Crystal record: Pd3Co4Ru (Cm)

This crystal was modelled from Rh3Co5 (C2/m; itself made from Co by substitution) by replacing 20% of the Co by Ru in an ordered pattern, then replacing Rh by Pd.

How was it computed?
We optimised the atoms and lattice with plane-wave PBEsol, keeping the symmetry. We then ran the hybrid HSE06 on the result. For comparison we relaxed it with the machine-learned potential PET-OMat-S and r2SCAN.

Computing times, on virtual CPUs of a shared AMD EPYC server
Method | k-points | One run
PBEsol | 14×8×14 | 2.4 min on 6 CPUs
r2SCAN | 14×8×14 | 2.9 min on 4 CPUs
HSE06 | 11×7×11 | 4.5 min on 16 CPUs
HSEsol | 11×7×11 | 4.3 min on 16 CPUs
PET-OMat-S | n/a | under 1 s on 1 CPU
One run is the wall time to compute the 8-atom cell from scratch, at fixed geometry with those k-points, plus any analysis of its bands, orbitals and charges, which differs between methods.

HSE06 tends to make a metal's bands too wide and its moments too large, so a GGA is often nearer to measurement. The density of states is a broadened average over interpolated bands, and can be 20% or more from the value at the Fermi level itself. Bulk Pd3Co4Ru was computed with parallel spins. At its relaxed geometry under PBEsol, the lower of two antiparallel starts ends about 30 meV per magnetic atom higher, and no other order was tried.

Where are the atoms?
Monoclinic, Cm (No. 8), with a = 17.120 Å, b = 2.611 Å, c = 4.489 Å, β = 93.0°
Ru 2a (0.7543, 0, 0.731)
Co 2a (0.2445, 0, 0.253), 2a (0.6319, 0, 0.383), 2a (0.3754, 0, 0.637), 2a (0.4951, 0, 0.984)
Pd 2a (0.0031, 0, 0.487), 2a (0.1231, 0, 0.890), 2a (0.8727, 0, 0.135)

What does the calculation predict?
Property | Method and value
Formation energy (eV/atom) | PBEsol gives 0.137, PET-OMat-S gives 0.119
Spin moment per atom (μB) | PBEsol gives 1.03, HSE06 gives 1.40, r2SCAN gives 1.32
Volume per atom (Å³) | PBEsol gives 12.52, PET-OMat-S gives 13.05
Bulk modulus (GPa) | PET-OMat-S gives 135
Density of states at E_F (states/eV per atom) | PBEsol gives 1.25, HSE06 gives 0.32, r2SCAN gives 0.74

It has no band gap in PBEsol, and the states at the Fermi level are mainly Co d. It has none in HSE06 or HSEsol either.

What is known of its stability?
At 0 K, PET-OMat-S finds no imaginary vibration in a supercell of 64 atoms. In PBEsol it is unstable against its elements.